Relaxed structures: SnSb

The outermost plane of Sn on both faces of a (100) film of SnSb was replaced by Si, Ge or Pb. The film has 10 atoms in its cell. They relaxed, at the in-plane lattice that an earlier step gave it.

A (100) film of SnSb, about 15 Å thick, relaxed in PBEsol:
10
Lattice="5.9447 0 0 0 3.133 0 0 0 24.8893" pbc="T T F"
Sb 2.972 1.649 6.422
Sn 0 1.047 6.693
Sn 2.972 2.187 9.375
Sb 0 3.018 9.488
Sn 0 0.71 12.445
Sb 2.972 1.501 12.445
Sb 0 3.018 15.401
Sn 2.972 2.187 15.514
Sn 0 1.047 18.197
Sb 2.972 1.649 18.467

A (100) film of SnSb, about 15 Å thick, with Si for the outermost Sn, relaxed in PBEsol:
10
Lattice="5.9447 0 0 0 3.133 0 0 0 25.0219" pbc="T T F"
Sb 2.972 1.285 6.66
Si 0 1.318 7.211
Sn 2.972 2.281 9.465
Sb 0 2.911 9.459
Sn 0 0.946 12.511
Sb 2.972 1.478 12.511
Sn 2.972 2.281 15.557
Sb 0 2.911 15.563
Si 0 1.318 17.811
Sb 2.972 1.285 18.362

A (100) film of SnSb, about 15 Å thick, with Ge for the outermost Sn, relaxed in PBEsol:
10
Lattice="5.9447 0 0 0 3.133 0 0 0 25.0219" pbc="T T F"
Sb 2.972 1.271 6.647
Ge 0 1.306 7.157
Sn 2.972 2.243 9.46
Sb 0 2.886 9.522
Sn 0 1.121 12.511
Sb 2.972 1.481 12.511
Sb 0 2.886 15.5
Sn 2.972 2.243 15.562
Ge 0 1.306 17.865
Sb 2.972 1.271 18.374

A (100) film of SnSb, about 15 Å thick, with Pb for the outermost Sn, relaxed in PBEsol:
10
Lattice="5.9447 0 0 0 3.133 0 0 0 25.0219" pbc="T T F"
Pb 0 0.258 6.481
Sb 2.972 2.099 6.545
Sn 2.972 2.364 9.473
Sb 0 3.071 9.546
Sn 0 0.783 12.511
Sb 2.972 1.647 12.511
Sn 2.972 2.364 15.549
Sb 0 3.071 15.476
Pb 0 0.258 18.541
Sb 2.972 2.099 18.477
